Tetragonal Sc4Bi2PSe from first principles

This crystal was built from Sc4As3Se (Pm-3m) by replacing 33.3% of the As by P in an ordered pattern, then replacing As by Bi.

Method
Our DFT code relaxed the cell in r2SCAN, with our DFT code's soft PAW datasets, plane waves to 500 eV, Gaussian smearing of 0.1 eV. A copy was also relaxed with the hybrid HSE06 (our DFT code) and PBEsol (our DFT code).

Computing times, on virtual CPUs of a shared Intel Xeon server
Method | k-points | One run
r2SCAN (our DFT code) | 7×7×7 | 86 s on 1 CPU
r2SCAN (VASP) | 7×7×7 | not given
PBEsol (our DFT code) | 7×7×7 | 53 s on 1 CPU
r2SCAN+rVV10 (VASP) | 7×7×7 | not given
MS-PBEl (VASP) | 7×7×7 | not given
HISS (our DFT code) | 6×6×6 | 70 s on 6 CPUs
HSE06 (our DFT code) | 6×6×6 | 70 s on 6 CPUs
One run is the wall time to compute the 8-atom cell from scratch, at fixed geometry with those k-points, plus any analysis of its bands, orbitals and charges, which differs between methods.

The formation energy's elemental references include orthorhombic P. HSE06 tends to make a metal's bands too wide and its moments too large, so a GGA is often nearer to measurement. The density of states is a broadened average over interpolated bands, and can be 20% or more from the value at the Fermi level itself.

Properties
Formation energy (eV/atom): r2SCAN gives −1.200, HSE06 gives −1.181, PBEsol gives −1.061
Volume per atom (Å³): r2SCAN gives 23.49, HSE06 gives 23.29, PBEsol gives 22.68
Bulk modulus (GPa): r2SCAN gives 76, HSE06 gives 78, PBEsol gives 78
Density of states at E_F (states/eV per atom): r2SCAN gives 0.29, HSE06 gives 0.24, PBEsol gives 0.30

It has no band gap in r2SCAN, and the states at the Fermi level are mainly Sc d. It has none in HISS or HSE06 either.

Stability
At 0 K, PBEsol finds no imaginary vibration at the zone centre, though the machine-learned potential PET-OMat-S finds it unstable, with imaginary vibration in a supercell of 64 atoms (down to 56i cm⁻¹).

Structure
data_Sc4Bi2PSe
_symmetry_space_group_name_H-M 'P4/mmm'
_symmetry_Int_Tables_number 123
_cell_length_a 5.726
_cell_length_b 5.726
_cell_length_c 5.731
_cell_angle_alpha 90
_cell_angle_beta 90
_cell_angle_gamma 90
loop_
_atom_site_label
_atom_site_fract_x
_atom_site_fract_y
_atom_site_fract_z
Sc1 0 0 0
Sc2 0.5 0.5 0
Sc3 0 0.5 0.5
P1 0 0 0.5
Bi1 0 0.5 0
Se1 0.5 0.5 0.5